Crystal record: V4Mo5 (I4/mmm)

The starting structure is a calculated one from the Alexandria database (agm005537067).

Method
We optimised the atoms and lattice with plane-wave r2SCAN in our DFT code, keeping the symmetry. We then ran the hybrid HSE06 (our DFT code) on the result. For comparison we relaxed it with PBEsol (our DFT code) and the machine-learned potential PET-OMat-S.

Computing times, on virtual CPUs of a shared AMD EPYC server
Method | k-points | One run
r2SCAN (our DFT code) | 10×10×10 | 72 s on 1 CPU
r2SCAN (VASP) | 10×10×10 | not given
PBEsol (our DFT code) | 10×10×10 | 55 s on 1 CPU
r2SCAN+SOC (our DFT code) | 10×10×10 | 2.2 min on 2 CPUs
HSE06 (our DFT code) | 10×10×10 | 42 s on 16 CPUs
HSEsol (our DFT code) | 10×10×10 | 50 s on 16 CPUs
PET-OMat-S | n/a | under 1 s on 1 CPU
One run is the wall time to compute the 9-atom cell from scratch, at fixed geometry with those k-points, plus any analysis of its bands, orbitals and charges, which differs between methods.

HSE06 tends to make a metal's bands too wide and its moments too large, so a GGA is often nearer to measurement. The density of states is a broadened average over interpolated bands, and can be 20% or more from the value at the Fermi level itself.

Properties
Formation energy (eV/atom): r2SCAN gives −0.128, PBEsol gives −0.125, PET-OMat-S gives −0.113
Volume per atom (Å³): r2SCAN gives 14.48, PBEsol gives 14.19, PET-OMat-S gives 14.67
Bulk modulus (GPa): PBEsol gives 246, PET-OMat-S gives 221
Density of states at E_F (states/eV per atom): r2SCAN gives 0.65, HSE06 gives 0.56, PBEsol gives 0.64
Shear modulus (GPa): PBEsol gives 97, PET-OMat-S gives 66
Debye temperature from elasticity (K): PBEsol gives 456, PET-OMat-S gives 381
Highest phonon at Γ (cm⁻¹): PBEsol gives 303, PET-OMat-S gives 291

It has no band gap in r2SCAN, and the states at the Fermi level are mainly V d and Mo d. It has none in HSE06 or HSEsol either.

Stability
At 0 K, PBEsol finds no imaginary vibration at the zone centre.

Structure
data_V4Mo5
_symmetry_space_group_name_H-M 'I4/mmm'
_symmetry_Int_Tables_number 139
_cell_length_a 9.207
_cell_length_b 9.207
_cell_length_c 3.074
_cell_angle_alpha 90
_cell_angle_beta 90
_cell_angle_gamma 90
loop_
_atom_site_label
_atom_site_fract_x
_atom_site_fract_y
_atom_site_fract_z
V1 0.3344 0.3344 0
Mo1 0 0 0
Mo2 0 0.3305 0